Relaxed structures: Ga6AlP3As4

One point defect at a time was put into Ga6AlP3As4: Al-on-P antisite (site 3 of 3); As-on-P antisite (site 3 of 3); Ga vacancy (site 6 of 6). The perfect cell has 28 atoms. Its lattice was held, and the atoms relaxed.

Ga6AlP3As4 (Imm2), relaxed in PBEsol:
{"group": "Imm2", "cell": {"a": 3.936, "b": 3.936, "c": 38.953}, "sites": [["Al", "2a", 0, 0, 0.5707], ["As", "2b", 0, 0.5, 0.0337], ["As", "2b", 0, 0.5, 0.1814], ["As", "2b", 0, 0.5, 0.6077], ["As", "2b", 0, 0.5, 0.8916], ["Ga", "2a", 0, 0, 0.1446], ["Ga", "2a", 0, 0, 0.2865], ["Ga", "2a", 0, 0, 0.4284], ["Ga", "2a", 0, 0, 0.7182], ["Ga", "2a", 0, 0, 0.8549], ["Ga", "2a", 0, 0, 0.9968], ["P", "2b", 0, 0.5, 0.3207], ["P", "2b", 0, 0.5, 0.4626], ["P", "2b", 0, 0.5, 0.7523]]}

A neutral Al-on-P antisite (site 3 of 3) in Ga6AlP3As4 (Imm2), 28-atom cell, spin-polarized, relaxed in PBEsol:
28
Lattice="-3.9359 3.9363 0 -3.9359 -3.9363 0 1.968 1.9682 19.4763" pbc="T T T"
Ga -3.854 -0.001 0.055
Ga -0.082 0.001 0.055
Al -5.904 0 1.456
P -1.968 0 1.456
Ga -1.969 -1.886 2.855
Ga -1.967 1.886 2.855
As -3.936 -1.968 4.281
As -3.936 1.968 4.278
Ga -3.966 0.001 5.719
Ga -3.906 3.935 5.719
P -1.968 0 7.004
P -5.904 0 7.065
Ga -1.971 -1.954 8.352
Ga -1.965 1.954 8.352
P -3.936 -1.968 9.672
P -3.936 1.968 9.662
Ga -3.942 0.006 10.98
Ga -3.93 3.93 10.98
As -1.968 0 12.391
As -1.968 3.936 12.402
Ga -1.985 -1.965 13.81
Ga -1.951 1.965 13.81
As -3.936 1.968 15.202
As 0 1.968 15.265
Al -3.937 0.032 16.659
Al -3.935 3.904 16.659
As -1.968 0 18.097
As -1.968 3.936 18.1

A neutral Al-on-P antisite (site 3 of 3) in Ga6AlP3As4 (Imm2), 28-atom cell, spin-polarized, relaxed in r2SCAN:
28
Lattice="-3.9424 3.9428 0 -3.9424 -3.9428 0 1.9712 1.9714 19.5122" pbc="T T T"
Ga -3.867 -0.001 0.042
Ga -0.076 0.001 0.042
Al -5.914 0 1.456
P -1.971 0 1.453
Ga -1.972 -1.893 2.864
Ga -1.97 1.893 2.864
As -3.942 -1.971 4.292
As -3.942 1.971 4.29
Ga -3.97 0.001 5.729
Ga -3.915 3.942 5.729
P -1.971 0 7.022
P -5.914 0 7.075
Ga -1.973 -1.96 8.37
Ga -1.969 1.96 8.37
P -3.942 -1.971 9.693
P -3.942 1.971 9.686
Ga -3.947 0.004 11.008
Ga -3.938 3.939 11.008
As -1.971 0 12.421
As -1.971 3.943 12.429
Ga -1.984 -1.969 13.839
Ga -1.959 1.969 13.839
As -3.942 1.971 15.238
As 0 1.971 15.289
Al -3.943 0.026 16.686
Al -3.941 3.916 16.686
As -1.971 0 18.116
As -1.971 3.943 18.119

A neutral As-on-P antisite (site 3 of 3) in Ga6AlP3As4 (Imm2), 28-atom cell, relaxed in PBEsol:
28
Lattice="-3.9359 3.9363 0 -3.9359 -3.9363 0 1.968 1.9682 19.4763" pbc="T T T"
Ga -3.892 0 0.082
Ga -0.044 0 0.082
As -5.904 0 1.458
P -1.968 0 1.457
Ga -1.968 -1.924 2.832
Ga -1.968 1.924 2.832
As -3.936 -1.968 4.256
As -3.936 1.968 4.256
Ga -3.949 0 5.682
Ga -3.923 3.936 5.682
P -5.904 0 7.016
P -1.968 0 6.994
Ga -1.969 -1.963 8.33
Ga -1.967 1.963 8.33
P -3.936 -1.968 9.657
P -3.936 1.968 9.653
Ga -3.938 0.002 10.979
Ga -3.934 3.934 10.979
As -1.968 0 12.403
As -1.968 3.936 12.407
Ga -1.975 -1.967 13.829
Ga -1.961 1.967 13.829
As -3.936 1.968 15.248
As 0 1.968 15.273
Al -3.936 0.014 16.694
Al -3.936 3.922 16.694
As -1.968 0 18.128
As -1.968 3.936 18.128

A neutral As-on-P antisite (site 3 of 3) in Ga6AlP3As4 (Imm2), 28-atom cell, relaxed in r2SCAN:
28
Lattice="-3.9424 3.9428 0 -3.9424 -3.9428 0 1.9712 1.9714 19.5122" pbc="T T T"
Ga -3.9 0 0.077
Ga -0.042 0 0.077
As -5.914 0 1.456
P -1.971 0 1.455
Ga -1.971 -1.929 2.834
Ga -1.971 1.929 2.834
As -3.942 -1.971 4.26
As -3.942 1.971 4.259
Ga -3.954 0 5.687
Ga -3.931 3.943 5.687
P -5.914 0 7.025
P -1.971 0 7.007
Ga -1.972 -1.967 8.347
Ga -1.971 1.967 8.347
P -3.942 -1.971 9.679
P -3.942 1.971 9.676
Ga -3.944 0.002 11.007
Ga -3.941 3.941 11.007
As -1.971 0 12.433
As -1.971 3.943 12.436
Ga -1.977 -1.971 13.86
Ga -1.966 1.971 13.86
As -3.942 1.971 15.284
As 0 1.971 15.304
Al -3.943 0.012 16.725
Al -3.942 3.931 16.725
As -1.971 0 18.156
As -1.971 3.943 18.156

A neutral Ga vacancy (site 6 of 6) in Ga6AlP3As4 (Imm2), 28-atom cell, relaxed in PBEsol:
27
Lattice="-3.9359 3.9363 0 -3.9359 -3.9363 0 1.968 1.9682 19.4763" pbc="T T T"
Ga -3.936 0 0.296
Ga 0 0 0.297
P -5.904 -0.043 1.617
P -1.968 0.043 1.617
Ga -1.968 -1.968 2.831
As -4.121 -1.968 4.031
As -3.751 1.968 4.031
Ga -3.936 0 5.502
Ga 0 0 5.502
P -5.904 0.022 6.881
P -1.968 -0.022 6.881
Ga -1.968 -1.968 8.244
Ga -1.968 1.968 8.212
P -3.942 -1.968 9.594
P -3.93 1.968 9.594
Ga -3.936 0 10.946
Ga 0 0 10.946
As -1.968 -0.002 12.41
As -1.968 3.938 12.41
Ga -1.968 -1.968 13.872
Ga -1.968 1.968 13.868
As -3.935 1.966 15.332
As -0.001 1.97 15.332
Al -3.936 0 16.814
Al 0 0 16.807
As -1.961 0 18.269
As -1.975 3.937 18.269

A neutral Ga vacancy (site 6 of 6) in Ga6AlP3As4 (Imm2), 28-atom cell, relaxed in r2SCAN:
27
Lattice="-3.9424 3.9428 0 -3.9424 -3.9428 0 1.9712 1.9714 19.5122" pbc="T T T"
Ga -3.942 0 0.23
Ga 0 0 0.23
P -5.914 0.031 1.528
P -1.971 -0.031 1.528
Ga -1.971 -1.971 2.836
As -4.056 -1.971 4.124
As -3.829 1.971 4.124
Ga -3.942 0 5.568
Ga 0 0 5.568
P -5.914 0.012 6.944
P -1.971 -0.012 6.944
Ga -1.971 -1.971 8.29
Ga -1.971 1.971 8.276
P -3.945 -1.972 9.643
P -3.94 1.972 9.643
Ga -3.942 0 10.986
Ga 0 0 10.988
As -1.972 -0.001 12.439
As -1.97 3.944 12.439
Ga -1.971 -1.971 13.888
Ga -1.971 1.971 13.886
As -3.942 1.976 15.339
As 0 1.967 15.339
Al -3.942 0 16.791
Al 0 0 16.81
As -1.978 0 18.242
As -1.965 3.943 18.242
